Relaxed structures: CrSi

Films of CrSi were cut with (001), (100), (110) or (101) faces. Each has the bulk's composition, and bare surfaces. The in-plane lattice was held at the bulk's, and all atoms relaxed.

The (001) surface of CrSi (P4/nmm), 10.3 Å film, spin-polarized, relaxed in r2SCAN:
8
Lattice="3.006 0 0 0 3.006 0 0 0 21.8423" pbc="T T F"
Cr 1.503 0 6.457
Si 0 1.503 7.668
Si 1.503 0 9.059
Cr 0 1.503 10.207
Cr 1.503 0 11.636
Si 0 1.503 12.784
Si 1.503 0 14.174
Cr 0 1.503 15.386

The (001) surface of CrSi (P4/nmm), 10.3 Å film, spin-polarized, relaxed in PBEsol:
8
Lattice="2.9934 0 0 0 2.9934 0 0 0 21.8423" pbc="T T F"
Cr 1.497 0 6.555
Si 0 1.497 7.642
Si 1.497 0 9.047
Cr 0 1.497 10.214
Cr 1.497 0 11.628
Si 0 1.497 12.795
Si 1.497 0 14.2
Cr 0 1.497 15.288

The (100) surface of CrSi (P4/nmm), 10.5 Å film, spin-polarized, relaxed in r2SCAN (doubtful):
14
Lattice="3.006 0 0 0 5.1184 0 0 0 21.9802" pbc="T T F"
Cr 1.503 0.654 6.337
Si 1.503 3.251 6.324
Si 0 1.915 7.883
Cr 0 4.435 8.004
Cr 1.503 0.71 9.495
Si 1.503 3.22 9.469
Si 0 1.889 10.99
Cr 0 4.422 10.99
Cr 1.503 0.71 12.485
Si 1.503 3.22 12.511
Cr 0 4.435 13.976
Si 0 1.915 14.097
Cr 1.503 0.654 15.643
Si 1.503 3.251 15.656

The (100) surface of CrSi (P4/nmm), 10.5 Å film, spin-polarized, relaxed in PBEsol:
14
Lattice="2.9934 0 0 0 5.137 0 0 0 21.9802" pbc="T T F"
Si 1.497 3.252 6.37
Cr 1.497 0.617 6.594
Si 0 1.934 7.924
Cr 0 4.453 8.019
Cr 1.497 0.725 9.493
Si 1.497 3.259 9.489
Si 0 1.885 10.99
Cr 0 4.439 10.99
Cr 1.497 0.725 12.487
Si 1.497 3.259 12.492
Cr 0 4.453 13.961
Si 0 1.934 14.056
Cr 1.497 0.617 15.386
Si 1.497 3.252 15.61

The (110) surface of CrSi (P4/nmm), 10.6 Å film, relaxed in r2SCAN:
20
Lattice="5.1184 0 0 0 4.2511 0 0 0 21.4666" pbc="T T F"
Si 3.255 1.063 6.361
Si 1.863 3.188 6.361
Cr 0.608 1.063 6.636
Cr 4.511 3.188 6.636
Si 1.906 1.063 8.596
Cr 4.422 1.063 8.627
Cr 0.696 3.188 8.627
Si 3.212 3.188 8.596
Cr 0.719 1.063 10.733
Si 3.242 1.063 10.733
Si 1.876 3.188 10.733
Cr 4.4 3.188 10.733
Cr 4.422 1.063 12.84
Cr 0.696 3.188 12.84
Si 1.906 1.063 12.871
Si 3.212 3.188 12.871
Cr 0.608 1.063 14.83
Cr 4.511 3.188 14.83
Si 3.255 1.063 15.105
Si 1.863 3.188 15.105

The (110) surface of CrSi (P4/nmm), 10.6 Å film, relaxed in PBEsol:
20
Lattice="5.137 0 0 0 4.2333 0 0 0 21.4666" pbc="T T F"
Si 3.276 1.058 6.374
Si 1.861 3.175 6.374
Cr 0.609 1.058 6.655
Cr 4.528 3.175 6.655
Si 1.908 1.058 8.605
Cr 4.435 1.058 8.636
Cr 0.702 3.175 8.636
Si 3.229 3.175 8.605
Cr 0.723 1.058 10.733
Si 3.263 1.058 10.733
Si 1.874 3.175 10.733
Cr 4.414 3.175 10.733
Cr 4.435 1.058 12.83
Cr 0.702 3.175 12.83
Si 1.908 1.058 12.862
Si 3.229 3.175 12.862
Cr 0.609 1.058 14.812
Cr 4.528 3.175 14.812
Si 3.276 1.058 15.093
Si 1.861 3.175 15.093

The (101) surface of CrSi (P4/nmm), 10.3 Å film, relaxed in r2SCAN:
16
Lattice="5.9358 0 0 0 3.006 0 0 0 22.7549" pbc="T T F"
Si 1.651 1.503 6.539
Cr 5.745 0 7.299
Cr 3.897 1.503 7.801
Si 2.107 0 8.439
Si 0.16 1.503 9.094
Cr 4.282 0 9.778
Cr 2.311 1.503 10.376
Si 0.554 0 11.088
Si 4.547 1.503 11.667
Cr 2.789 0 12.379
Cr 0.819 1.503 12.977
Si 4.941 0 13.661
Si 2.994 1.503 14.316
Cr 1.204 0 14.954
Cr 5.292 1.503 15.456
Si 3.449 0 16.216

The (101) surface of CrSi (P4/nmm), 10.3 Å film, relaxed in PBEsol:
16
Lattice="5.9455 0 0 0 2.9934 0 0 0 22.7549" pbc="T T F"
Si 1.635 1.497 6.543
Cr 5.731 0 7.309
Cr 3.889 1.497 7.807
Si 2.107 0 8.451
Si 0.146 1.497 9.099
Cr 4.281 0 9.781
Cr 2.306 1.497 10.379
Si 0.56 0 11.095
Si 4.549 1.497 11.66
Cr 2.803 0 12.376
Cr 0.828 1.497 12.974
Si 4.963 0 13.656
Si 3.002 1.497 14.304
Cr 1.22 0 14.948
Cr 5.324 1.497 15.446
Si 3.474 0 16.212
